Relaxed structures: TaW

Films of TaW with (010) faces were cut to different thicknesses. Each has the bulk's composition, and bare surfaces. Indices refer to the conventional cell of the ordered crystal (Cmmm). On the cubic axes of the simpler crystal in which Ta and W aren't told apart, (010) is of the type {110}. The in-plane lattice was held at the bulk's, and all atoms relaxed.

The (010) surface of TaW (Cmmm), 4.6 Å film, relaxed in PBE (GPAW):
4
Lattice="4.5439 0 0 0 3.2397 0 0 0 15.3141" pbc="T T F"
Ta 0 1.62 6.503
W 2.272 0 6.664
W 2.272 1.62 8.65
Ta 0 0 8.811

The (010) surface of TaW (Cmmm), 9.3 Å film, relaxed in PBE (GPAW):
8
Lattice="4.5439 0 0 0 3.2397 0 0 0 19.9424" pbc="T T F"
Ta 0 1.62 6.486
W 2.272 0 6.66
Ta 0 0 8.8
W 2.272 1.62 8.817
W 2.272 0 11.125
Ta 0 1.62 11.142
W 2.272 1.62 13.282
Ta 0 0 13.456

The (010) surface of TaW (Cmmm), 13.9 Å film, relaxed in PBE (GPAW):
12
Lattice="4.5439 0 0 0 3.2397 0 0 0 24.5707" pbc="T T F"
Ta 0 1.62 6.505
W 2.272 0 6.664
Ta 0 0 8.814
W 2.272 1.62 8.827
W 2.272 0 11.142
Ta 0 1.62 11.139
Ta 0 0 13.432
W 2.272 1.62 13.429
W 2.272 0 15.743
Ta 0 1.62 15.757
W 2.272 1.62 17.906
Ta 0 0 18.066

The (010) surface of TaW (Cmmm), 18.5 Å film, relaxed in PBE (GPAW):
16
Lattice="4.5439 0 0 0 3.2397 0 0 0 29.199" pbc="T T F"
Ta 0 1.62 6.508
W 2.272 0 6.671
Ta 0 0 8.816
W 2.272 1.62 8.837
W 2.272 0 11.145
Ta 0 1.62 11.142
Ta 0 0 13.443
W 2.272 1.62 13.441
W 2.272 0 15.758
Ta 0 1.62 15.756
Ta 0 0 18.057
W 2.272 1.62 18.053
W 2.272 0 20.362
Ta 0 1.62 20.383
W 2.272 1.62 22.527
Ta 0 0 22.69
